Tetragonal Pt2CuZn5 from first principles

This crystal was derived from Ni2CuZn5 (I4/mmm) by replacing Ni by Pt.

r2SCAN: meta-GGA DFT, gave the structure
HSE06: hybrid DFT, relaxed for itself
PBEsol: plane-wave DFT, relaxed for itself

Computing times, on virtual CPUs of a shared AMD EPYC server
Method | k-points | One run
r2SCAN | 10×10×10 | 89 s on 1 CPU
PBEsol | 10×10×10 | 53 s on 1 CPU
r2SCAN+rVV10 | 10×10×10 | 48 s on 1 CPU
HSE06 | 8×8×8 | 49 s on 8 CPUs
One run is the wall time to compute the 8-atom cell from scratch, at fixed geometry with those k-points, plus any analysis of its bands, orbitals and charges, which differs between methods.

The resistivity is only the part that phonons cause in a perfect, ordered crystal, by the Boltzmann equation with harmonic phonons and no thermal expansion. In tests, half of 74 compounds measured 1.1 to 2 times r2SCAN's value, or 1.2 to 2.1 times PBEsol's, in part from their defects. A quarter measured more, carbides often several times as much, and a few about a third less than was computed. Spin-orbit coupling is left out, and can matter with Pt: in tests with Ta, W, Re, Ir and Pt, leaving it out put the resistivity 4 to 36% low. The mean over directions is the inverse of the mean conductivity, and is near a polycrystal's value. HSE06 tends to make a metal's bands too wide and its moments too large, so a GGA is often nearer to measurement.

The crystal is tetragonal (I4/mmm). Its primitive cell in POSCAR format:
Pt2CuZn5
1.0
-2.7147 2.7147 3.717
2.7147 -2.7147 3.717
2.7147 2.7147 -3.717
Pt Cu Zn
2 1 5
Direct
0.5 0 0.5
0 0.5 0.5
0 0 0
0.5 0.5 0
0.5 0.5 0.5
0.5 0 0
0 0 0.5
0 0.5 0

Method | Formation energy (eV/atom) | Volume per atom (Å³) | Resistivity from phonons at 300 K (mean over directions), in μΩ cm | Bulk modulus (GPa)
r2SCAN | −0.381 | 13.70 | 9.76 | n/a
HSE06 | −0.434 | 14.05 | n/a | n/a
PBEsol | −0.347 | 13.51 | 9.66 | 160

It has no band gap in r2SCAN. It has none in HSE06 either.

At 0 K, r2SCAN finds no imaginary vibration in a supercell of 64 atoms.